Relaxed structures: NiAl3

In NiAl3, every Ni atom was replaced by Ru, Rh, Ir or Pt. Each began in the structure of NiAl3, and the atoms and the lattice relaxed within its symmetry.

NiAl3 (R-3m), relaxed in r2SCAN (VASP):
{"group": "R-3m", "cell": {"a": 2.814, "c": 24.63}, "sites": [["Al", "3b", 0, 0, 0.5], ["Al", "6c", 0, 0, 0.2591], ["Ni", "3a", 0, 0, 0]]}

NiAl3 (R-3m), relaxed in AM05 (Quantum ESPRESSO):
{"group": "R-3m", "cell": {"a": 2.815, "c": 24.685}, "sites": [["Al", "3b", 0, 0, 0.5], ["Al", "6c", 0, 0, 0.2593], ["Ni", "3a", 0, 0, 0]]}

RuAl3 (R-3m), relaxed in r2SCAN (VASP):
{"group": "R-3m", "cell": {"a": 2.873, "c": 25.247}, "sites": [["Al", "3b", 0, 0, 0.5], ["Al", "6c", 0, 0, 0.2574], ["Ru", "3a", 0, 0, 0]]}

RuAl3 (R-3m), relaxed in PBEsol (VASP):
{"group": "R-3m", "cell": {"a": 2.875, "c": 25.26}, "sites": [["Al", "3b", 0, 0, 0.5], ["Al", "6c", 0, 0, 0.2577], ["Ru", "3a", 0, 0, 0]]}

RhAl3 (R-3m), relaxed in PBEsol (VASP):
{"group": "R-3m", "cell": {"a": 2.89, "c": 25.028}, "sites": [["Al", "3b", 0, 0, 0.5], ["Al", "6c", 0, 0, 0.2574], ["Rh", "3a", 0, 0, 0]]}

RhAl3 (R-3m), relaxed in AM05 (Quantum ESPRESSO):
{"group": "R-3m", "cell": {"a": 2.881, "c": 25.055}, "sites": [["Al", "3b", 0, 0, 0.5], ["Al", "6c", 0, 0, 0.2572], ["Rh", "3a", 0, 0, 0]]}

IrAl3 (R-3m), relaxed in r2SCAN (VASP):
{"group": "R-3m", "cell": {"a": 2.878, "c": 25.19}, "sites": [["Al", "3b", 0, 0, 0.5], ["Al", "6c", 0, 0, 0.2557], ["Ir", "3a", 0, 0, 0]]}

IrAl3 (R-3m), relaxed in PBEsol (VASP):
{"group": "R-3m", "cell": {"a": 2.88, "c": 25.214}, "sites": [["Al", "3b", 0, 0, 0.5], ["Al", "6c", 0, 0, 0.2559], ["Ir", "3a", 0, 0, 0]]}

PtAl3 (R-3m), relaxed in r2SCAN (VASP):
{"group": "R-3m", "cell": {"a": 2.942, "c": 24.915}, "sites": [["Al", "3b", 0, 0, 0.5], ["Al", "6c", 0, 0, 0.2546], ["Pt", "3a", 0, 0, 0]]}

PtAl3 (R-3m), held on the lattice of NiAl3, relaxed in r2SCAN (VASP):
{"group": "R-3m", "cell": {"a": 2.814, "c": 24.628}, "sites": [["Al", "3b", 0, 0, 0.5], ["Al", "6c", 0, 0, 0.253], ["Pt", "3a", 0, 0, 0]]}

PtAl3 (R-3m), held on the lattice of NiAl3, relaxed in PBEsol (VASP):
{"group": "R-3m", "cell": {"a": 2.828, "c": 24.618}, "sites": [["Al", "3b", 0, 0, 0.5], ["Al", "6c", 0, 0, 0.2533], ["Pt", "3a", 0, 0, 0]]}
